Crystal record: FeNi8Ag2 (C2/m)

This crystal was built from FeNi8Cu2 (C2/m) by replacing Cu by Ag.

How was it computed?
The geometry is from PBEsol (VASP, 500 eV cutoff) under symmetry constraints. Single-point runs followed with r2SCAN (VASP). Values from the machine-learned potential MACE-MPA-0 follow a separate relaxation.

Computing times, on virtual CPUs of a shared Intel Xeon server
Method | k-points | One run
PBEsol (VASP) | 10×7×10 | not given
r2SCAN (VASP) | 10×7×10 | not given
MACE-MPA-0 | n/a | under 1 s on 1 CPU
PBEsol+DMFT (w2dynamics) | 10×6×10 | 21 min on 16 CPUs
One run is the wall time to compute the 11-atom cell from scratch, at fixed geometry with those k-points, plus any analysis of its bands, orbitals and charges, which differs between methods. DMFT's k-points and times are for primitive cells, which can have fewer atoms, and one run covers its bands and all the iterations of its loop.

The density of states is a broadened average over interpolated bands, and can be 20% or more from the value at the Fermi level itself. The spins were started parallel, and another order may lie lower.

What does the calculation predict?
Formation energy (eV/atom): PBEsol gives 0.106, MACE-MPA-0 gives 0.122
Spin moment per atom (μB): PBEsol gives 0.65, r2SCAN gives 0.74
Volume per atom (Å³): PBEsol gives 11.60, MACE-MPA-0 gives 12.29
Bulk modulus (GPa): MACE-MPA-0 gives 164
Density of states within 0.4 eV of E_F (states/eV per atom): PBEsol gives 1.14, r2SCAN gives 0.85

It has no band gap in PBEsol, and the states at the Fermi level are mainly Ni d. The force field EAM disagrees on the bulk modulus, giving 118 GPa. Dynamical mean-field theory (PBEsol+DMFT in w2dynamics; U = 6.6 eV and J = 0.82 eV on Fe d; U = 8.5 eV and J = 0.93 eV on Ni d) describes the paramagnet at 600 K. Such results depend on U and J. The paramagnet is a metal whose carriers scatter off the localised d electrons of Fe, so no mass enhancement is given. It has unscreened d moments of up to 2.5 μB.

What is known of its stability?
At 0 K, MACE-MPA-0 finds no imaginary vibration in a supercell of 22 atoms. In PBEsol it is unstable against its elements.

Where are the atoms?
{"space_group": "C2/m (No. 12)", "abc_angstrom": [13.021, 3.574, 5.694], "angles": [90, 105.67, 90], "sites": [["Fe", "2a", 0, 0, 0], ["Ni", "4i", 0.0816, 0, 0.4425], ["Ni", "4i", 0.8271, 0, 0.0915], ["Ni", "4i", 0.6269, 0, 0.1617], ["Ni", "4i", 0.4603, 0, 0.2748], ["Ag", "4i", 0.2755, 0, 0.355]]}